Computed properties of Fe6AlGaSi4 (P6/mmm)

This crystal was modelled from Fe3GaSi2 (P6/mmm) by replacing 50% of the Ga by Al in an ordered pattern.

Method
VASP relaxed the cell in PBEsol, with PBE PAW potentials (Al, Si, Fe, Ga_d), a 450 eV cutoff, Gaussian smearing of 0.1 eV. That geometry also served for the hybrid HSE06 (our DFT code).

Computing times, on virtual CPUs of a shared AMD EPYC server
Method | k-points | One run
PBEsol (VASP) | 8×8×4 | not given
r2SCAN (our DFT code) | 8×8×4 | 65 s on 1 CPU
HSE06 (our DFT code) | 8×8×4 | 55 s on 12 CPUs
HISS (our DFT code) | 8×8×4 | 59 s on 12 CPUs
PBEsol+DMFT (w2dynamics) | 10×10×6 | not given
One run is the wall time to compute the 12-atom cell from scratch, at fixed geometry with those k-points, plus any analysis of its bands, orbitals and charges, which differs between methods. DMFT's k-points and times are for primitive cells, which can have fewer atoms, and one run covers its bands and all the iterations of its loop.

The anisotropy is the energy with the spins across an axis, as a mean over such directions, less that with them along it. Here that axis is the crystal's main axis of symmetry. It is the spin-orbit part alone, with no dipolar or shape energy, for a perfectly ordered crystal at 0 K, from the magnetic force theorem on a finer k-mesh than the one listed (in the first method, 15×15×9). In tests on 17 metals, PBEsol gave the measured sign for 16, but came within a factor of two for only 10. HSE06 tends to make a metal's bands too wide and its moments too large, so a GGA is often nearer to measurement. Bulk Fe6AlGaSi4 was computed with parallel spins. At its relaxed geometry under PBEsol, the lower of two antiparallel starts ends within 15 meV per magnetic atom, so the true order is left open.

Properties
Formation energy (eV/atom): PBEsol gives −0.396
Spin moment per atom (μB): PBEsol gives 0.67, HSE06 gives 1.02
Volume per atom (Å³): PBEsol gives 13.04
Magnetocrystalline anisotropy (positive for an easy axis), in meV/atom: PBEsol gives 0.102

It has no band gap in PBEsol, and the states at the Fermi level are mainly Fe d. It has none in HSE06 or HISS either. r2SCAN in our DFT code disagrees on the formation energy, giving −0.187 eV/atom. Dynamical mean-field theory (PBEsol+DMFT in w2dynamics; U = 6.6 eV and J = 0.82 eV on Fe d) describes the paramagnet at 600 K. Such results depend on U and J. The paramagnet is a metal whose quasiparticles are damped, so its mass enhancement is rough. It has a mass enhancement of 2.5 and unscreened d moments of up to 1.0 μB.

Stability
At 0 K, PBEsol finds no imaginary vibration at the zone centre.

Structure
Hexagonal, P6/mmm (No. 191), with a = 4.896 Å, c = 7.541 Å
Si 4h (1/3, 2/3, 0.249)
Fe 3f (0, 1/2, 0), 3g (0, 1/2, 1/2)
Al 1a (0, 0, 0)
Ga 1b (0, 0, 1/2)